Relaxed structures: ZrTiN

Films of ZrTiN with (010) faces were cut to different thicknesses. Each has the bulk's composition, and bare surfaces. Indices refer to the conventional cell of the ordered crystal (C2/m). The in-plane lattice was held at the bulk's, and all atoms relaxed.

ZrTiN (C2/m), relaxed in r2SCAN+rVV10:
{"group": "C2/m", "cell": {"a": 11.306, "b": 3.141, "c": 5.401, "beta": 116.59}, "sites": [["N", "4i", 0.2485, 0, 0.7623], ["Ti", "4i", 0.1395, 0.5, 0.8114], ["Zr", "4i", 0.1199, 0, 0.3013]]}

The (010) surface of ZrTiN (C2/m), 4.7 Å film, relaxed in r2SCAN:
18
Lattice="10.1276 0.4613 0 -0.4206 5.4001 0 0 0 16.1538" pbc="T T F"
Zr 6.323 1.983 6.513
Zr 3.384 3.878 6.513
N 2.588 0.139 6.642
Ti 1.431 1.663 6.617
Ti 8.276 4.199 6.617
N 7.119 5.722 6.642
Ti 3.762 1.063 8.077
Zr 8.878 1.453 8.077
N 2.385 2.713 8.077
N 7.322 3.149 8.077
Zr 0.829 4.408 8.077
Ti 5.945 4.799 8.077
N 2.588 0.139 9.512
Ti 1.431 1.663 9.537
Ti 8.276 4.199 9.537
N 7.119 5.722 9.512
Zr 6.323 1.983 9.641
Zr 3.384 3.878 9.641

The (010) surface of ZrTiN (C2/m), 4.7 Å film, relaxed in PBEsol:
18
Lattice="10.1181 -0.0001 0 -0.6606 5.2769 0 0 0 16.1538" pbc="T T F"
Zr 6.236 1.587 6.528
Zr 3.221 3.69 6.528
N 2.592 0.013 6.629
Ti 1.367 1.479 6.635
Ti 8.091 3.798 6.635
N 6.866 5.264 6.629
Ti 3.713 0.964 8.077
Zr 8.803 1.109 8.077
N 2.278 2.545 8.077
N 7.18 2.732 8.077
Zr 0.655 4.168 8.077
Ti 5.745 4.312 8.077
N 2.592 0.013 9.524
Ti 1.367 1.479 9.519
Ti 8.091 3.798 9.519
N 6.866 5.264 9.524
Zr 6.236 1.587 9.626
Zr 3.221 3.69 9.626

The (010) surface of ZrTiN (C2/m), 4.7 Å film, relaxed in r2SCAN+rVV10:
18
Lattice="10.1094 0.4543 0 -0.4229 5.3853 0 0 0 16.1538" pbc="T T F"
Zr 6.308 1.971 6.51
Zr 3.378 3.869 6.51
N 2.582 0.14 6.646
Ti 1.423 1.659 6.616
Ti 8.263 4.18 6.616
N 7.105 5.7 6.646
Ti 3.757 1.064 8.077
Zr 8.864 1.446 8.077
N 2.381 2.708 8.077
N 7.305 3.132 8.077
Zr 0.822 4.394 8.077
Ti 5.929 4.776 8.077
N 2.582 0.14 9.508
Ti 1.423 1.659 9.538
Ti 8.263 4.18 9.538
N 7.105 5.7 9.508
Zr 6.308 1.971 9.644
Zr 3.378 3.869 9.644

The (010) surface of ZrTiN (C2/m), 6.3 Å film, relaxed in r2SCAN:
24
Lattice="10.1276 0.4613 0 -0.4206 5.4001 0 0 0 17.7307" pbc="T T F"
Zr 6.286 1.924 6.515
Zr 3.421 3.938 6.515
Ti 1.392 1.692 6.604
Ti 8.315 4.169 6.604
N 2.576 0.178 6.674
N 7.131 5.684 6.674
N 2.357 2.754 8.048
N 7.35 3.108 8.048
Ti 3.652 1.099 8.13
Zr 8.854 1.41 8.058
Zr 0.853 4.451 8.058
Ti 6.055 4.762 8.13
Ti 1.201 1.832 9.601
Ti 8.506 4.03 9.601
N 2.497 0.177 9.682
Zr 6.127 1.982 9.673
Zr 3.58 3.879 9.673
N 7.21 5.685 9.682
Ti 3.462 1.238 11.127
N 2.278 2.753 11.056
N 7.429 3.109 11.056
Ti 6.245 4.623 11.127
Zr 8.695 1.468 11.215
Zr 1.012 4.393 11.215

The (010) surface of ZrTiN (C2/m), 6.3 Å film, relaxed in PBEsol:
24
Lattice="10.1181 -0.0001 0 -0.6606 5.2769 0 0 0 17.7307" pbc="T T F"
Zr 6.222 1.53 6.523
Zr 3.236 3.747 6.523
N 2.572 0.053 6.635
Ti 1.355 1.549 6.601
Ti 8.102 3.728 6.601
N 6.885 5.224 6.635
Ti 3.578 0.994 8.143
Zr 8.79 1.053 8.057
N 2.241 2.599 8.084
N 7.217 2.678 8.084
Zr 0.667 4.224 8.057
Ti 5.88 4.282 8.143
N 2.488 0.039 9.647
Ti 1.151 1.644 9.588
Ti 8.307 3.633 9.588
N 6.97 5.237 9.647
Zr 6.057 1.585 9.674
Zr 3.401 3.692 9.674
Ti 3.373 1.09 11.13
N 2.157 2.586 11.096
N 7.301 2.691 11.096
Ti 6.084 4.187 11.13
Zr 8.625 1.108 11.208
Zr 0.833 4.168 11.208

The (010) surface of ZrTiN (C2/m), 6.3 Å film, relaxed in r2SCAN+rVV10:
24
Lattice="10.1094 0.4543 0 -0.4229 5.3853 0 0 0 17.7307" pbc="T T F"
Zr 6.268 1.914 6.516
Zr 3.418 3.926 6.516
Ti 1.387 1.689 6.604
Ti 8.3 4.15 6.604
N 2.572 0.177 6.678
N 7.114 5.663 6.678
Ti 3.649 1.096 8.131
Zr 8.838 1.402 8.059
N 2.352 2.745 8.051
N 7.334 3.094 8.051
Zr 0.848 4.437 8.059
Ti 6.038 4.744 8.131
Ti 1.194 1.824 9.6
Ti 8.492 4.016 9.6
N 2.491 0.175 9.68
Zr 6.114 1.972 9.672
Zr 3.572 3.868 9.672
N 7.195 5.665 9.68
Ti 3.457 1.231 11.127
N 2.271 2.743 11.053
N 7.416 3.097 11.053
Ti 6.23 4.609 11.127
Zr 8.684 1.461 11.215
Zr 1.002 4.379 11.215

The (010) surface of ZrTiN (C2/m), 7.9 Å film, relaxed in r2SCAN:
30
Lattice="10.1276 0.4613 0 -0.4206 5.4001 0 0 0 19.3076" pbc="T T F"
Zr 6.293 1.997 6.523
Zr 3.414 3.864 6.523
Ti 1.384 1.625 6.62
Ti 8.323 4.237 6.62
N 7.541 0.348 6.682
N 2.166 5.513 6.682
Zr 8.878 1.48 8.041
N 2.357 2.658 8.042
N 7.35 3.203 8.042
Zr 0.829 4.381 8.041
Ti 3.695 1.012 8.125
Ti 6.012 4.849 8.125
N 7.595 0.378 9.654
Ti 1.335 1.731 9.654
Zr 6.194 2.111 9.654
Zr 3.513 3.751 9.654
Ti 8.372 4.13 9.654
N 2.112 5.483 9.654
Ti 3.695 1.012 11.183
Ti 6.012 4.849 11.183
Zr 8.878 1.48 11.267
N 2.357 2.658 11.266
N 7.35 3.203 11.266
Zr 0.829 4.381 11.267
N 7.541 0.348 12.625
N 2.166 5.513 12.625
Ti 1.384 1.625 12.687
Ti 8.323 4.237 12.687
Zr 6.293 1.997 12.784
Zr 3.414 3.864 12.784

The (010) surface of ZrTiN (C2/m), 7.9 Å film, relaxed in PBEsol:
30
Lattice="10.1181 -0.0001 0 -0.6606 5.2769 0 0 0 19.3076" pbc="T T F"
Zr 6.229 1.605 6.525
Zr 3.229 3.672 6.525
N 7.551 0.014 6.648
Ti 1.335 1.473 6.616
Ti 8.123 3.804 6.616
N 1.906 5.262 6.648
Zr 8.807 1.134 8.05
Zr 0.651 4.142 8.05
Ti 3.622 0.92 8.099
N 2.252 2.505 8.068
N 7.205 2.771 8.068
Ti 5.835 4.357 8.099
N 7.576 0.032 9.654
Ti 1.284 1.544 9.654
Zr 6.121 1.673 9.654
Zr 3.337 3.603 9.654
Ti 8.174 3.733 9.654
N 1.881 5.245 9.654
Ti 3.622 0.92 11.209
N 2.252 2.505 11.24
N 7.205 2.771 11.24
Ti 5.835 4.357 11.209
Zr 8.807 1.134 11.258
Zr 0.651 4.142 11.258
N 7.551 0.014 12.66
Ti 1.335 1.473 12.692
Ti 8.123 3.804 12.692
N 1.906 5.262 12.66
Zr 6.229 1.605 12.783
Zr 3.229 3.672 12.783

The (010) surface of ZrTiN (C2/m), 7.9 Å film, relaxed in r2SCAN+rVV10:
30
Lattice="10.1094 0.4543 0 -0.4229 5.3853 0 0 0 19.3076" pbc="T T F"
Zr 6.276 1.986 6.526
Zr 3.41 3.853 6.526
Ti 1.379 1.62 6.62
Ti 8.308 4.219 6.62
N 7.528 0.343 6.687
N 2.159 5.497 6.687
Zr 8.863 1.472 8.045
N 2.351 2.651 8.045
N 7.335 3.188 8.045
Zr 0.823 4.367 8.045
Ti 3.688 1.011 8.129
Ti 5.998 4.829 8.129
N 7.582 0.372 9.654
Ti 1.327 1.726 9.654
Zr 6.179 2.099 9.654
Zr 3.508 3.741 9.654
Ti 8.36 4.114 9.654
N 2.105 5.468 9.654
Ti 3.688 1.011 11.179
Ti 5.998 4.829 11.179
Zr 8.863 1.472 11.263
N 2.351 2.651 11.263
N 7.335 3.188 11.263
Zr 0.823 4.367 11.263
N 7.528 0.343 12.621
N 2.159 5.497 12.621
Ti 1.379 1.62 12.687
Ti 8.308 4.219 12.687
Zr 6.276 1.986 12.782
Zr 3.41 3.853 12.782

The (010) surface of ZrTiN (C2/m), 9.5 Å film, relaxed in r2SCAN:
36
Lattice="10.1276 0.4613 0 -0.4206 5.4001 0 0 0 20.8845" pbc="T T F"
Zr 6.306 1.943 6.513
Zr 3.401 3.918 6.513
Ti 1.388 1.686 6.615
Ti 8.319 4.176 6.615
N 2.576 0.164 6.67
N 7.131 5.697 6.67
Zr 8.877 1.429 8.044
Zr 0.83 4.433 8.044
Ti 3.666 1.075 8.131
N 2.356 2.726 8.053
N 7.351 3.136 8.053
Ti 6.041 4.786 8.131
Ti 1.29 1.822 9.644
Zr 6.172 2.027 9.647
Zr 3.535 3.834 9.647
Ti 8.417 4.04 9.644
N 2.542 0.177 9.654
N 7.165 5.684 9.654
Ti 3.564 1.109 11.241
Zr 8.809 1.365 11.237
N 2.311 2.754 11.23
N 7.396 3.108 11.23
Zr 0.898 4.496 11.237
Ti 6.143 4.752 11.241
N 2.497 0.205 12.831
Ti 1.188 1.856 12.754
Zr 6.104 1.963 12.84
Zr 3.603 3.898 12.84
Ti 8.519 4.006 12.754
N 7.21 5.656 12.831
N 2.277 2.766 14.215
N 7.43 3.095 14.215
Ti 3.465 1.245 14.27
Ti 6.242 4.616 14.27
Zr 8.676 1.449 14.371
Zr 1.031 4.413 14.371

The (010) surface of ZrTiN (C2/m), 9.5 Å film, relaxed in PBEsol:
36
Lattice="10.1181 -0.0001 0 -0.6606 5.2769 0 0 0 20.8845" pbc="T T F"
Zr 6.245 1.537 6.515
Zr 3.212 3.74 6.515
N 2.548 0.044 6.637
Ti 1.34 1.546 6.609
Ti 8.117 3.731 6.609
N 6.909 5.233 6.637
Ti 3.598 0.997 8.104
Zr 8.806 1.068 8.055
N 2.236 2.588 8.084
N 7.221 2.689 8.084
Zr 0.651 4.208 8.055
Ti 5.859 4.28 8.104
Ti 1.24 1.626 9.626
Zr 6.101 1.594 9.641
Zr 3.357 3.682 9.641
Ti 8.217 3.651 9.626
N 2.532 0.049 9.651
N 6.926 5.228 9.651
Zr 8.746 1.044 11.244
N 2.197 2.589 11.234
N 7.261 2.687 11.234
Zr 0.711 4.233 11.244
Ti 3.488 1.012 11.258
Ti 5.969 4.265 11.258
N 2.492 0.051 12.801
Ti 1.13 1.641 12.78
Zr 6.041 1.57 12.829
Ti 8.327 3.635 12.78
Zr 3.417 3.707 12.829
N 6.965 5.226 12.801
N 2.181 2.595 14.247
N 7.277 2.682 14.247
Ti 3.388 1.092 14.275
Ti 6.069 4.184 14.275
Zr 8.602 1.102 14.37
Zr 0.856 4.175 14.37

The (010) surface of ZrTiN (C2/m), 9.5 Å film, relaxed in r2SCAN+rVV10:
36
Lattice="10.1094 0.4543 0 -0.4229 5.3853 0 0 0 20.8845" pbc="T T F"
Zr 6.288 1.932 6.516
Zr 3.398 3.907 6.516
Ti 1.381 1.681 6.618
Ti 8.305 4.159 6.618
N 2.57 0.163 6.678
N 7.116 5.677 6.678
Ti 3.662 1.073 8.135
Zr 8.861 1.42 8.052
N 2.351 2.718 8.058
N 7.336 3.121 8.058
Zr 0.826 4.419 8.052
Ti 6.025 4.767 8.135
Ti 1.283 1.816 9.647
Zr 6.155 2.016 9.649
Zr 3.531 3.824 9.649
Ti 8.404 4.024 9.647
N 2.536 0.175 9.655
N 7.15 5.665 9.655
Ti 3.561 1.104 11.238
Zr 8.797 1.358 11.235
N 2.307 2.745 11.23
N 7.38 3.095 11.23
Zr 0.889 4.481 11.235
Ti 6.126 4.736 11.238
Ti 1.181 1.847 12.75
Ti 8.505 3.993 12.75
N 2.493 0.201 12.826
Zr 6.092 1.954 12.832
Zr 3.595 3.886 12.832
N 7.194 5.638 12.826
N 2.273 2.757 14.207
N 7.414 3.083 14.207
Ti 3.462 1.239 14.266
Ti 6.224 4.601 14.266
Zr 8.664 1.442 14.368
Zr 1.022 4.398 14.368
